Relaxed structures: Si6Ge5Sn

The amount of Al in Si6Ge5Sn was varied, by putting it in place of one Si atom (site 3 of 6) in cells of 36 and 12 atoms. In each cell the atoms and the lattice relaxed.

Al substituting for Si (site 3 of 6) in Si6Ge5Sn (P3m1), 5.56% Al, relaxed in PBEsol (GPAW):
{"group": "P31m", "cell": {"a": 6.879, "c": 19.673}, "sites": [["Al", "1a", 0, 0, 0.5887], ["Ge", "1a", 0, 0, 0.0735], ["Ge", "2b", "1/3", "2/3", 0.0737], ["Ge", "3c", 0, 0.331, 0.2409], ["Ge", "3c", 0, 0.3328, 0.1169], ["Ge", "3c", 0, 0.3395, 0.6287], ["Ge", "3c", 0, 0.6675, 0.9114], ["Si", "1a", 0, 0, 0.4649], ["Si", "1a", 0, 0, 0.9517], ["Si", "2b", "1/3", "2/3", 0.4693], ["Si", "2b", "1/3", "2/3", 0.5901], ["Si", "2b", "1/3", "2/3", 0.9513], ["Si", "3c", 0, 0.3361, 0.7513], ["Si", "3c", 0, 0.6661, 0.4309], ["Si", "3c", 0, 0.6679, 0.7885], ["Sn", "3c", 0, 0.6635, 0.2991]]}

Al substituting for Si (site 3 of 6) in Si6Ge5Sn (P3m1), 16.7% Al, relaxed in PBEsol (GPAW):
12
Lattice="0 3.4297 1.9802 0 -3.4297 1.9802 20.0234 0 0" pbc="T T T"
Si 4.884 0 0
Ge 7.272 0 0
Ge 15.258 0 0
Ge 17.693 0 0
Si 0.93 -1.143 1.98
Al 8.301 -1.143 1.98
Si 10.773 -1.143 1.98
Ge 18.548 -1.143 1.98
Ge 1.722 1.143 1.98
Si 4.14 1.143 1.98
Si 11.51 1.143 1.98
Sn 14.104 1.143 1.98
